Relaxed structures: FeNbO4

Films of FeNbO4 with (100) faces were cut to different thicknesses. Each has the bulk's composition, and bare surfaces. Indices refer to the conventional cell of the ordered crystal (Cmmm). On the tetragonal axes of the simpler crystal in which Fe and Nb aren't told apart, (100) is of the type {110}. The in-plane lattice was held at the bulk's, and all atoms relaxed.

The (100) surface of FeNbO4 (Cmmm), 6.5 Å film, spin-polarized, not the ground state, relaxed in PBEsol (VASP):
12
Lattice="6.7029 0 0 0 3.0231 0 0 0 18.842" pbc="T T F"
O 0 0 6.383
Fe 0 1.512 7.379
O 2.102 1.512 7.672
O 4.601 1.512 7.672
Nb 3.351 0 8.062
O 0 0 8.986
O 3.351 0 9.856
Nb 0 0 10.78
O 1.25 1.512 11.17
O 5.453 1.512 11.17
Fe 3.351 1.512 11.463
O 3.351 0 12.459

The (100) surface of FeNbO4 (Cmmm), 9.8 Å film, spin-polarized, not the ground state, relaxed in PBEsol (VASP):
18
Lattice="6.7029 0 0 0 3.0231 0 0 0 22.1036" pbc="T T F"
O 0 0 6.644
O 2.116 1.512 7.555
O 4.587 1.512 7.555
Fe 0 1.512 7.685
Nb 3.351 0 7.887
O 0 0 9.071
O 3.351 0 9.692
Nb 0 0 11.052
O 1.318 1.512 11.052
Fe 3.351 1.512 11.052
O 5.385 1.512 11.052
O 3.351 0 12.411
O 0 0 13.033
Nb 3.351 0 14.217
Fe 0 1.512 14.419
O 2.116 1.512 14.549
O 4.587 1.512 14.549
O 0 0 15.46

The (100) surface of FeNbO4 (Cmmm), 13.0 Å film, spin-polarized, not the ground state, relaxed in PBEsol (VASP):
24
Lattice="6.7029 0 0 0 3.0231 0 0 0 25.3652" pbc="T T F"
O 0 0 6.5
Fe 0 1.512 7.527
O 2.113 1.512 7.602
O 4.59 1.512 7.602
Nb 3.351 0 7.975
O 0 0 8.967
O 3.351 0 9.769
Nb 0 0 10.879
O 1.302 1.512 10.977
O 5.401 1.512 10.977
Fe 3.351 1.512 11.264
O 3.351 0 12.431
O 0 0 12.934
Fe 0 1.512 14.101
O 2.05 1.512 14.389
O 4.653 1.512 14.389
Nb 3.351 0 14.486
O 0 0 15.596
O 3.351 0 16.398
Nb 0 0 17.39
O 1.239 1.512 17.763
Fe 3.351 1.512 17.838
O 5.464 1.512 17.763
O 3.351 0 18.866
